Relaxed structures: TiO2

In TiO2, one Ti atom in 18 was replaced by Ge or Y. All runs used one cell of 54 atoms, in which the atoms and the lattice relaxed.

Ge substituting for Ti in TiO2 (I41/amd), 1 in 18, relaxed in HSE06 (our DFT code):
{"group": "I-4m2", "cell": {"a": 11.261, "c": 9.584}, "sites": [["Ge", "2a", 0, 0, 0], ["O", "4e", 0, 0, 0.1964], ["O", "4f", 0, 0.5, 0.0449], ["O", "8i", 0, 0.1647, 0.4544], ["O", "8i", 0, 0.1653, 0.0398], ["O", "8i", 0, 0.332, 0.2052], ["O", "8i", 0, 0.3333, 0.7939], ["O", "16j", 0.1655, 0.3327, 0.5438], ["O", "16j", 0.1664, 0.1666, 0.7066], ["Ti", "2c", 0, 0.5, 0.25], ["Ti", "8g", 0.1666, 0.1666, 0.5], ["Ti", "8h", 0.167, 0.333, 0.75], ["Ti", "8i", 0, 0.1669, 0.249], ["Ti", "8i", 0, 0.3319, 0.9987]]}

Ge substituting for Ti in TiO2 (I41/amd), 1 in 18, relaxed in PBEsol (our DFT code):
{"group": "I-4m2", "cell": {"a": 11.29, "c": 9.562}, "sites": [["Ge", "2a", 0, 0, 0], ["O", "4e", 0, 0, 0.1978], ["O", "4f", 0, 0.5, 0.0437], ["O", "8i", 0, 0.1642, 0.4557], ["O", "8i", 0, 0.1657, 0.0392], ["O", "8i", 0, 0.3321, 0.2063], ["O", "8i", 0, 0.333, 0.7927], ["O", "16j", 0.165, 0.3327, 0.5426], ["O", "16j", 0.1667, 0.1668, 0.2923], ["Ti", "2c", 0, 0.5, 0.25], ["Ti", "8g", 0.1667, 0.1667, 0.5], ["Ti", "8h", 0.167, 0.333, 0.75], ["Ti", "8i", 0, 0.1672, 0.2497], ["Ti", "8i", 0, 0.3321, 0.9987]]}

Ge substituting for Ti in TiO2 (I41/amd), 1 in 18, relaxed in r2SCAN (our DFT code):
{"group": "I-4m2", "cell": {"a": 11.312, "c": 9.581}, "sites": [["Ge", "2a", 0, 0, 0], ["O", "4e", 0, 0, 0.1968], ["O", "4f", 0, 0.5, 0.0438], ["O", "8i", 0, 0.1644, 0.4553], ["O", "8i", 0, 0.165, 0.0385], ["O", "8i", 0, 0.332, 0.2061], ["O", "8i", 0, 0.3332, 0.7928], ["O", "16j", 0.1653, 0.3327, 0.5427], ["O", "16j", 0.1664, 0.1666, 0.7077], ["Ti", "2c", 0, 0.5, 0.25], ["Ti", "8g", 0.1666, 0.1666, 0.5], ["Ti", "8h", 0.167, 0.333, 0.75], ["Ti", "8i", 0, 0.1668, 0.249], ["Ti", "8i", 0, 0.3318, 0.9987]]}

Ge substituting for Ti in TiO2 (I41/amd), 1 in 18, relaxed in BEEF-vdW (VASP):
{"group": "I-4m2", "cell": {"a": 11.431, "c": 9.73}, "sites": [["Ge", "2a", 0, 0, 0], ["O", "4e", 0, 0, 0.1965], ["O", "4f", 0, 0.5, 0.0447], ["O", "8i", 0, 0.1645, 0.4547], ["O", "8i", 0, 0.1658, 0.04], ["O", "8i", 0, 0.332, 0.2057], ["O", "8i", 0, 0.3332, 0.7937], ["O", "16j", 0.1653, 0.3327, 0.5434], ["O", "16j", 0.1665, 0.1667, 0.707], ["Ti", "2c", 0, 0.5, 0.25], ["Ti", "8g", 0.1666, 0.1666, 0.5], ["Ti", "8h", 0.1671, 0.3329, 0.75], ["Ti", "8i", 0, 0.1673, 0.2493], ["Ti", "8i", 0, 0.332, 0.9985]]}

Ge substituting for Ti in TiO2 (I41/amd), 1 in 18, relaxed in r2SCAN+D3(BJ)-ATM (our DFT code):
{"group": "I-4m2", "cell": {"a": 11.301, "c": 9.546}, "sites": [["Ge", "2a", 0, 0, 0], ["O", "4e", 0, 0, 0.1973], ["O", "4f", 0, 0.5, 0.0434], ["O", "8i", 0, 0.1644, 0.4557], ["O", "8i", 0, 0.1649, 0.038], ["O", "8i", 0, 0.332, 0.2065], ["O", "8i", 0, 0.3332, 0.7924], ["O", "16j", 0.1653, 0.3327, 0.5423], ["O", "16j", 0.1665, 0.1667, 0.7081], ["Ti", "2c", 0, 0.5, 0.25], ["Ti", "8g", 0.1666, 0.1666, 0.5], ["Ti", "8h", 0.1669, 0.3331, 0.75], ["Ti", "8i", 0, 0.1668, 0.2491], ["Ti", "8i", 0, 0.3318, 0.9988]]}

Y substituting for Ti in TiO2 (I41/amd), 1 in 18, spin-polarized, relaxed in HSE06 (our DFT code):
{"group": "I-4m2", "cell": {"a": 11.354, "c": 9.712}, "sites": [["O", "4e", 0, 0, 0.2304], ["O", "4f", 0, 0.5, 0.0457], ["O", "8i", 0, 0.1689, 0.4611], ["O", "8i", 0, 0.1809, 0.0603], ["O", "8i", 0, 0.3322, 0.7961], ["O", "8i", 0, 0.3367, 0.2194], ["O", "16j", 0.1661, 0.3336, 0.9547], ["O", "16j", 0.1677, 0.1695, 0.2966], ["Ti", "2c", 0, 0.5, 0.25], ["Ti", "8g", 0.1681, 0.1681, 0.5], ["Ti", "8h", 0.1669, 0.3331, 0.75], ["Ti", "8i", 0, 0.1656, 0.2593], ["Ti", "8i", 0, 0.3356, 0.0002], ["Y", "2a", 0, 0, 0]]}

Y substituting for Ti in TiO2 (I41/amd), 1 in 18, spin-polarized, relaxed in r2SCAN (our DFT code):
{"group": "I-4m2", "cell": {"a": 11.406, "c": 9.704}, "sites": [["O", "4e", 0, 0, 0.2316], ["O", "4f", 0, 0.5, 0.0452], ["O", "8i", 0, 0.169, 0.4625], ["O", "8i", 0, 0.1805, 0.0589], ["O", "8i", 0, 0.3322, 0.7948], ["O", "8i", 0, 0.3362, 0.2194], ["O", "16j", 0.166, 0.3338, 0.9559], ["O", "16j", 0.1677, 0.1697, 0.2954], ["Ti", "2c", 0, 0.5, 0.25], ["Ti", "8g", 0.168, 0.168, 0.5], ["Ti", "8h", 0.1666, 0.3334, 0.75], ["Ti", "8i", 0, 0.1662, 0.2591], ["Ti", "8i", 0, 0.3355, 0.0008], ["Y", "2a", 0, 0, 0]]}

Y substituting for Ti in TiO2 (I41/amd), 1 in 18, spin-polarized, relaxed in PBEsol (VASP):
{"group": "I-4m2", "cell": {"a": 11.395, "c": 9.663}, "sites": [["O", "4e", 0, 0, 0.2323], ["O", "4f", 0, 0.5, 0.0447], ["O", "8i", 0, 0.1694, 0.4632], ["O", "8i", 0, 0.1795, 0.058], ["O", "8i", 0, 0.3323, 0.7939], ["O", "8i", 0, 0.3359, 0.2171], ["O", "16j", 0.1659, 0.3337, 0.9566], ["O", "16j", 0.1678, 0.1693, 0.2948], ["Ti", "2c", 0, 0.5, 0.25], ["Ti", "8g", 0.1679, 0.1679, 0.5], ["Ti", "8h", 0.166, 0.334, 0.75], ["Ti", "8i", 0, 0.1673, 0.2584], ["Ti", "8i", 0, 0.3354, 0.0028], ["Y", "2a", 0, 0, 0]]}

Y substituting for Ti in TiO2 (I41/amd), 1 in 18, spin-polarized, relaxed in BEEF-vdW (VASP):
{"group": "I-4m2", "cell": {"a": 11.519, "c": 9.85}, "sites": [["O", "4e", 0, 0, 0.2302], ["O", "4f", 0, 0.5, 0.0458], ["O", "8i", 0, 0.1689, 0.4614], ["O", "8i", 0, 0.1803, 0.0588], ["O", "8i", 0, 0.3323, 0.7954], ["O", "8i", 0, 0.3361, 0.2185], ["O", "16j", 0.1661, 0.3337, 0.9553], ["O", "16j", 0.1677, 0.1694, 0.2959], ["Ti", "2c", 0, 0.5, 0.25], ["Ti", "8g", 0.1679, 0.1679, 0.5], ["Ti", "8h", 0.1665, 0.3335, 0.75], ["Ti", "8i", 0, 0.1663, 0.2587], ["Ti", "8i", 0, 0.3355, 0.001], ["Y", "2a", 0, 0, 0]]}

Y substituting for Ti in TiO2 (I41/amd), 1 in 18, spin-polarized, relaxed in r2SCAN+D3(BJ)-ATM (our DFT code):
{"group": "I-4m2", "cell": {"a": 11.396, "c": 9.666}, "sites": [["O", "4e", 0, 0, 0.2322], ["O", "4f", 0, 0.5, 0.0447], ["O", "8i", 0, 0.169, 0.463], ["O", "8i", 0, 0.1804, 0.0586], ["O", "8i", 0, 0.3321, 0.7943], ["O", "8i", 0, 0.3362, 0.2196], ["O", "16j", 0.1661, 0.3338, 0.9563], ["O", "16j", 0.1676, 0.1697, 0.2949], ["Ti", "2c", 0, 0.5, 0.25], ["Ti", "8g", 0.168, 0.168, 0.5], ["Ti", "8h", 0.1665, 0.3335, 0.75], ["Ti", "8i", 0, 0.1663, 0.2591], ["Ti", "8i", 0, 0.3355, 0.0009], ["Y", "2a", 0, 0, 0]]}
